WRuAl (P-62m)

WRuAl was built from MoRuSi (P-62m; itself made from ZrRuSi by substitution) by replacing Mo by W, then replacing Si by Al.

Structure relaxed by PBE in the program VASP. Also run on that structure: r2SCAN (VASP). Relaxed separately: the machine-learned potential PET-OMat-S.

Computing times, on virtual CPUs of a shared server
Method | k-points | One run
PBE (VASP) | 6×6×8 | 2.1 min on 1 CPU
r2SCAN (VASP) | 6×6×8 | 3.4 min on 2 CPUs
PET-OMat-S | n/a | under 1 s on 1 CPU
One run is the wall time to compute the 9-atom cell from scratch, at fixed geometry with those k-points, plus any analysis of its bands, orbitals and charges, which differs between methods.

A machine-learned potential finds that this structure, once disturbed, distorts and gains at least 112 meV per atom. The density of states is a broadened average over interpolated bands, and can be 20% or more from the value at the Fermi level itself.

The crystal is hexagonal (P-62m). Its primitive cell in POSCAR format:
WRuAl
1.0
6.2244 0 0
-3.1122 5.3905 0
0 0 4.0611
Al W Ru
3 3 3
Direct
0 0 0.5
0.6667 0.3333 0
0.3333 0.6667 0
0.469 0.469 0.5
0.531 0 0.5
0 0.531 0.5
0 0.2497 0
0.2497 0 0
0.7503 0.7503 0

At 0 K, PET-OMat-S finds it unstable, with imaginary vibration at the zone centre (down to 58i cm⁻¹).

Volume per atom (Å³): PBE gives 15.14, PET-OMat-S gives 14.94
Bulk modulus (GPa): PET-OMat-S gives 205
Density of states within 0.4 eV of E_F (states/eV per atom): PBE gives 0.73, r2SCAN gives 0.66

It has no band gap in PBE, and the states at the Fermi level are mainly W d and Ru d.